Tetragonal Fe4MnCo2Pt from first principles

This crystal was built from Fe4Co3Ni (P4/mmm; itself made from CoFe by substitution) by replacing Ni by Pt, then replacing 33.3% of the Co by Mn in an ordered pattern.

Method
The geometry is from PBE (420 eV cutoff) under symmetry constraints. Values from the machine-learned potential PET-OMat-S and r2SCAN follow a separate relaxation.

Computing times, on virtual CPUs of a shared Intel Xeon (Granite Rapids) server
Method | k-points | One run
PBE | 7×7×14 | 1.9 min on 4 CPUs
r2SCAN | 7×7×14 | 2 min on 4 CPUs
PET-OMat-S | n/a | under 1 s on 1 CPU
One run is the wall time to compute the 8-atom cell from scratch, at fixed geometry with those k-points, plus any analysis of its bands, orbitals and charges, which differs between methods.

The density of states is a broadened average over interpolated bands, and can be 20% or more from the value at the Fermi level itself. The formation energy's elemental references include antiferromagnetic fcc Mn. Bulk Fe4MnCo2Pt was computed with parallel spins. At its relaxed geometry under PBE, the lower of two antiparallel starts ends about 65 meV per magnetic atom higher, and no other order was tried.

Structure
The crystal is tetragonal (P4/mmm). Its primitive cell in extended XYZ format, in Å:
8
Lattice="0 0 5.8419 -5.8419 0 0 0 -2.873 0" pbc="T T T"
Fe -4.31 0 4.31
Fe -1.532 0 4.31
Fe -4.31 0 1.532
Fe -1.532 0 1.532
Mn -2.921 -1.436 2.921
Co 0 -1.436 2.921
Co -2.921 -1.436 0
Pt 0 -1.436 0

Stability
At 0 K, PET-OMat-S finds no imaginary vibration in a supercell of 16 atoms. Its PBE energy of mixing from Fe4Co3Pt and Fe4Mn3Pt in the P4/mmm structure is +4 meV/atom.

Properties
Property | PBE | PET-OMat-S | r2SCAN
Formation energy (eV/atom) | −0.005 | −0.005 | −0.127
Spin moment per atom (μB) | 2.11 | n/a | 2.39
Volume per atom (Å³) | 12.26 | 12.17 | 12.37
Bulk modulus (GPa) | n/a | 194 | n/a
Density of states within 0.4 eV of E_F (states/eV per atom) | 0.96 | n/a | 0.52

It has no band gap in PBE.